Relaxed structures: Pt4MgGa5

A uniaxial stress strained Pt4MgGa5 along [001]. Positive strain is tensile. Indices refer to the conventional cell of the ordered crystal (Cm). On the hexagonal axes of the simpler crystal in which Ga and Mg aren't told apart, [001] is of the type <10-10>. The atoms and the rest of the lattice relaxed, so that the only stress is the imposed one.

Pt4MgGa5 (Cm), relaxed in HSEsol:
{"group": "Cm", "cell": {"a": 12.822, "b": 4.209, "c": 7.28, "beta": 124.6}, "sites": [["Ga", "2a", 0.0059, 0.5, 0.5092], ["Ga", "2a", 0.1802, 0.5, 0.3444], ["Ga", "2a", 0.3198, 0.5, 0.1506], ["Ga", "2a", 0.3204, 0, 0.656], ["Ga", "2a", 0.4955, 0.5, 0.9926], ["Mg", "2a", 0.1791, 0, 0.8475], ["Pt", "2a", 0.0766, 0.5, 0.917], ["Pt", "2a", 0.0821, 0, 0.4074], ["Pt", "2a", 0.4162, 0.5, 0.5802], ["Pt", "2a", 0.4243, 0, 0.0952]]}

Pt4MgGa5 (Cm), -1% uniaxial strain along [001], relaxed in r2SCAN:
{"group": "Cm", "cell": {"a": 12.934, "b": 4.24, "c": 7.243, "beta": 123.9}, "sites": [["Ga", "2a", 0.0074, 0.5, 0.5108], ["Ga", "2a", 0.1806, 0.5, 0.3462], ["Ga", "2a", 0.319, 0.5, 0.1483], ["Ga", "2a", 0.3209, 0, 0.6559], ["Ga", "2a", 0.4948, 0.5, 0.9917], ["Mg", "2a", 0.178, 0, 0.8473], ["Pt", "2a", 0.079, 0.5, 0.9209], ["Pt", "2a", 0.0854, 0, 0.4089], ["Pt", "2a", 0.4142, 0.5, 0.5774], ["Pt", "2a", 0.4206, 0, 0.0925]]}

Pt4MgGa5 (Cm), -1% uniaxial strain along [001], relaxed in PBEsol:
{"group": "Cm", "cell": {"a": 12.886, "b": 4.233, "c": 7.229, "beta": 123.95}, "sites": [["Ga", "2a", 0.0077, 0.5, 0.5113], ["Ga", "2a", 0.1806, 0.5, 0.3461], ["Ga", "2a", 0.319, 0.5, 0.1484], ["Ga", "2a", 0.3206, 0, 0.6554], ["Ga", "2a", 0.4944, 0.5, 0.9911], ["Mg", "2a", 0.1787, 0, 0.8482], ["Pt", "2a", 0.0778, 0.5, 0.9196], ["Pt", "2a", 0.084, 0, 0.4078], ["Pt", "2a", 0.4152, 0.5, 0.578], ["Pt", "2a", 0.4221, 0, 0.0942]]}

Pt4MgGa5 (Cm), -1% uniaxial strain along [001], relaxed in HSE06:
{"group": "Cm", "cell": {"a": 12.902, "b": 4.26, "c": 7.269, "beta": 124.18}, "sites": [["Ga", "2a", 0.0063, 0.5, 0.5096], ["Ga", "2a", 0.1804, 0.5, 0.3456], ["Ga", "2a", 0.3195, 0.5, 0.1489], ["Ga", "2a", 0.3204, 0, 0.6554], ["Ga", "2a", 0.4953, 0.5, 0.9923], ["Mg", "2a", 0.1788, 0, 0.8485], ["Pt", "2a", 0.0773, 0.5, 0.9177], ["Pt", "2a", 0.083, 0, 0.4079], ["Pt", "2a", 0.4158, 0.5, 0.5796], ["Pt", "2a", 0.4232, 0, 0.0944]]}

Pt4MgGa5 (Cm), -1% uniaxial strain along [001], relaxed in HSEsol:
{"group": "Cm", "cell": {"a": 12.793, "b": 4.225, "c": 7.207, "beta": 124.15}, "sites": [["Ga", "2a", 0.0067, 0.5, 0.51], ["Ga", "2a", 0.1805, 0.5, 0.3458], ["Ga", "2a", 0.3195, 0.5, 0.1492], ["Ga", "2a", 0.3204, 0, 0.6547], ["Ga", "2a", 0.4946, 0.5, 0.9918], ["Mg", "2a", 0.1791, 0, 0.849], ["Pt", "2a", 0.0766, 0.5, 0.9173], ["Pt", "2a", 0.0826, 0, 0.4073], ["Pt", "2a", 0.4162, 0.5, 0.5799], ["Pt", "2a", 0.4237, 0, 0.0952]]}

Pt4MgGa5 (Cm), +1% uniaxial strain along [001], relaxed in r2SCAN:
{"group": "Cm", "cell": {"a": 12.946, "b": 4.216, "c": 7.39, "beta": 124.69}, "sites": [["Ga", "2a", 0.0059, 0.5, 0.5023], ["Ga", "2a", 0.1796, 0.5, 0.0161], ["Ga", "2a", 0.32, 0.5, 0.4887], ["Ga", "2a", 0.3209, 0, 0.9832], ["Ga", "2a", 0.4965, 0.5, 0.9997], ["Mg", "2a", 0.1781, 0, 0.5115], ["Pt", "2a", 0.0788, 0.5, 0.2378], ["Pt", "2a", 0.0839, 0, 0.7589], ["Pt", "2a", 0.4142, 0.5, 0.2502], ["Pt", "2a", 0.4223, 0, 0.7516]]}

Pt4MgGa5 (Cm), +1% uniaxial strain along [001], relaxed in PBEsol:
{"group": "Cm", "cell": {"a": 12.907, "b": 4.207, "c": 7.375, "beta": 124.76}, "sites": [["Ga", "2a", 0.0062, 0.5, 0.5025], ["Ga", "2a", 0.1797, 0.5, 0.0164], ["Ga", "2a", 0.3198, 0.5, 0.4883], ["Ga", "2a", 0.3206, 0, 0.9832], ["Ga", "2a", 0.4959, 0.5, 0.9992], ["Mg", "2a", 0.1787, 0, 0.5122], ["Pt", "2a", 0.0775, 0.5, 0.2367], ["Pt", "2a", 0.0826, 0, 0.7576], ["Pt", "2a", 0.4151, 0.5, 0.2513], ["Pt", "2a", 0.4238, 0, 0.7527]]}

Pt4MgGa5 (Cm), +1% uniaxial strain along [001], relaxed in HSE06:
{"group": "Cm", "cell": {"a": 12.937, "b": 4.227, "c": 7.416, "beta": 124.87}, "sites": [["Ga", "2a", 0.0036, 0, 0.0007], ["Ga", "2a", 0.1796, 0.5, 0.017], ["Ga", "2a", 0.1799, 0, 0.5113], ["Ga", "2a", 0.3202, 0, 0.9833], ["Ga", "2a", 0.4946, 0, 0.4979], ["Mg", "2a", 0.3213, 0.5, 0.4882], ["Pt", "2a", 0.0757, 0.5, 0.2458], ["Pt", "2a", 0.0843, 0, 0.7486], ["Pt", "2a", 0.418, 0.5, 0.2441], ["Pt", "2a", 0.4228, 0, 0.7631]]}

Pt4MgGa5 (Cm), +1% uniaxial strain along [001], relaxed in HSEsol:
{"group": "Cm", "cell": {"a": 12.833, "b": 4.192, "c": 7.352, "beta": 124.85}, "sites": [["Ga", "2a", 0.0057, 0.5, 0.5024], ["Ga", "2a", 0.1799, 0.5, 0.0168], ["Ga", "2a", 0.32, 0.5, 0.4881], ["Ga", "2a", 0.3204, 0, 0.9836], ["Ga", "2a", 0.4958, 0.5, 0.9987], ["Mg", "2a", 0.1791, 0, 0.5121], ["Pt", "2a", 0.0766, 0.5, 0.2361], ["Pt", "2a", 0.0816, 0, 0.7558], ["Pt", "2a", 0.4161, 0.5, 0.252], ["Pt", "2a", 0.4248, 0, 0.7544]]}

Pt4MgGa5 (Cm), +2% uniaxial strain along [001], relaxed in r2SCAN:
{"group": "Cm", "cell": {"a": 12.949, "b": 4.2, "c": 7.463, "beta": 124.96}, "sites": [["Ga", "2a", 0.0031, 0, 0.9999], ["Ga", "2a", 0.1791, 0.5, 0.018], ["Ga", "2a", 0.1796, 0, 0.5118], ["Ga", "2a", 0.3208, 0, 0.9834], ["Ga", "2a", 0.4946, 0, 0.4982], ["Mg", "2a", 0.322, 0.5, 0.4871], ["Pt", "2a", 0.0772, 0.5, 0.2472], ["Pt", "2a", 0.0858, 0, 0.7499], ["Pt", "2a", 0.4167, 0.5, 0.2424], ["Pt", "2a", 0.4212, 0, 0.7622]]}

Pt4MgGa5 (Cm), +2% uniaxial strain along [001], relaxed in PBEsol:
{"group": "Cm", "cell": {"a": 12.911, "b": 4.191, "c": 7.448, "beta": 125.03}, "sites": [["Ga", "2a", 0.0057, 0.5, 0.502], ["Ga", "2a", 0.1793, 0.5, 0.017], ["Ga", "2a", 0.3202, 0.5, 0.4876], ["Ga", "2a", 0.3207, 0, 0.9821], ["Ga", "2a", 0.4963, 0.5, 0.9996], ["Mg", "2a", 0.1787, 0, 0.5135], ["Pt", "2a", 0.0775, 0.5, 0.2368], ["Pt", "2a", 0.0822, 0, 0.7565], ["Pt", "2a", 0.4151, 0.5, 0.2511], ["Pt", "2a", 0.4243, 0, 0.7537]]}

Pt4MgGa5 (Cm), +2% uniaxial strain along [001], relaxed in HSE06:
{"group": "Cm", "cell": {"a": 12.947, "b": 4.212, "c": 7.49, "beta": 125.15}, "sites": [["Ga", "2a", 0.005, 0.5, 0.5017], ["Ga", "2a", 0.1795, 0.5, 0.0171], ["Ga", "2a", 0.3204, 0.5, 0.4882], ["Ga", "2a", 0.3204, 0, 0.9821], ["Ga", "2a", 0.4967, 0.5, 0.9996], ["Mg", "2a", 0.1787, 0, 0.5131], ["Pt", "2a", 0.0772, 0.5, 0.2368], ["Pt", "2a", 0.0815, 0, 0.7545], ["Pt", "2a", 0.4157, 0.5, 0.2514], ["Pt", "2a", 0.4249, 0, 0.7554]]}

Pt4MgGa5 (Cm), +2% uniaxial strain along [001], relaxed in HSEsol:
{"group": "Cm", "cell": {"a": 12.842, "b": 4.176, "c": 7.425, "beta": 125.14}, "sites": [["Ga", "2a", 0.0039, 0, 0.001], ["Ga", "2a", 0.1796, 0.5, 0.0173], ["Ga", "2a", 0.1797, 0, 0.5126], ["Ga", "2a", 0.3204, 0, 0.9826], ["Ga", "2a", 0.4947, 0, 0.498], ["Mg", "2a", 0.321, 0.5, 0.4865], ["Pt", "2a", 0.0746, 0.5, 0.2444], ["Pt", "2a", 0.0839, 0, 0.7481], ["Pt", "2a", 0.4189, 0.5, 0.2455], ["Pt", "2a", 0.4234, 0, 0.764]]}

Pt4MgGa5 (Cm), +2% uniaxial strain along [001], other dimensions held, relaxed in r2SCAN:
{"group": "Cm", "cell": {"a": 13.033, "b": 4.229, "c": 7.463, "beta": 124.92}, "sites": [["Ga", "2a", 0.0054, 0.5, 0.509], ["Ga", "2a", 0.1792, 0.5, 0.3419], ["Ga", "2a", 0.3203, 0.5, 0.1521], ["Ga", "2a", 0.3211, 0, 0.6594], ["Ga", "2a", 0.4969, 0.5, 0.9938], ["Mg", "2a", 0.1779, 0, 0.8436], ["Pt", "2a", 0.0786, 0.5, 0.9196], ["Pt", "2a", 0.084, 0, 0.4089], ["Pt", "2a", 0.4138, 0.5, 0.5781], ["Pt", "2a", 0.4227, 0, 0.0936]]}

Pt4MgGa5 (Cm), +2% uniaxial strain along [001], other dimensions held, relaxed in PBEsol:
{"group": "Cm", "cell": {"a": 12.988, "b": 4.22, "c": 7.448, "beta": 124.96}, "sites": [["Ga", "2a", 0.0057, 0.5, 0.5095], ["Ga", "2a", 0.1793, 0.5, 0.3418], ["Ga", "2a", 0.3202, 0.5, 0.1523], ["Ga", "2a", 0.3208, 0, 0.6588], ["Ga", "2a", 0.4963, 0.5, 0.9931], ["Mg", "2a", 0.1786, 0, 0.8444], ["Pt", "2a", 0.0772, 0.5, 0.9179], ["Pt", "2a", 0.0827, 0, 0.4077], ["Pt", "2a", 0.4148, 0.5, 0.579], ["Pt", "2a", 0.4243, 0, 0.0956]]}

Pt4MgGa5 (Cm), +2% uniaxial strain along [001], other dimensions held, relaxed in HSE06:
{"group": "Cm", "cell": {"a": 13.011, "b": 4.244, "c": 7.49, "beta": 125.13}, "sites": [["Ga", "2a", 0.0031, 0, 0.0003], ["Ga", "2a", 0.1795, 0.5, 0.0172], ["Ga", "2a", 0.1796, 0, 0.5113], ["Ga", "2a", 0.3205, 0, 0.9832], ["Ga", "2a", 0.4951, 0, 0.4984], ["Mg", "2a", 0.3214, 0.5, 0.4876], ["Pt", "2a", 0.075, 0.5, 0.2451], ["Pt", "2a", 0.0845, 0, 0.749], ["Pt", "2a", 0.4181, 0.5, 0.2445], ["Pt", "2a", 0.4232, 0, 0.7634]]}

Pt4MgGa5 (Cm), +2% uniaxial strain along [001], other dimensions held, relaxed in HSEsol:
{"group": "Cm", "cell": {"a": 12.905, "b": 4.21, "c": 7.425, "beta": 125.12}, "sites": [["Ga", "2a", 0.0037, 0, 0.0065], ["Ga", "2a", 0.1795, 0.5, 0.3424], ["Ga", "2a", 0.1796, 0, 0.8473], ["Ga", "2a", 0.3204, 0, 0.6579], ["Ga", "2a", 0.4948, 0, 0.4915], ["Mg", "2a", 0.321, 0.5, 0.1547], ["Pt", "2a", 0.0744, 0.5, 0.9041], ["Pt", "2a", 0.0841, 0, 0.4197], ["Pt", "2a", 0.4185, 0.5, 0.5925], ["Pt", "2a", 0.4238, 0, 0.0834]]}
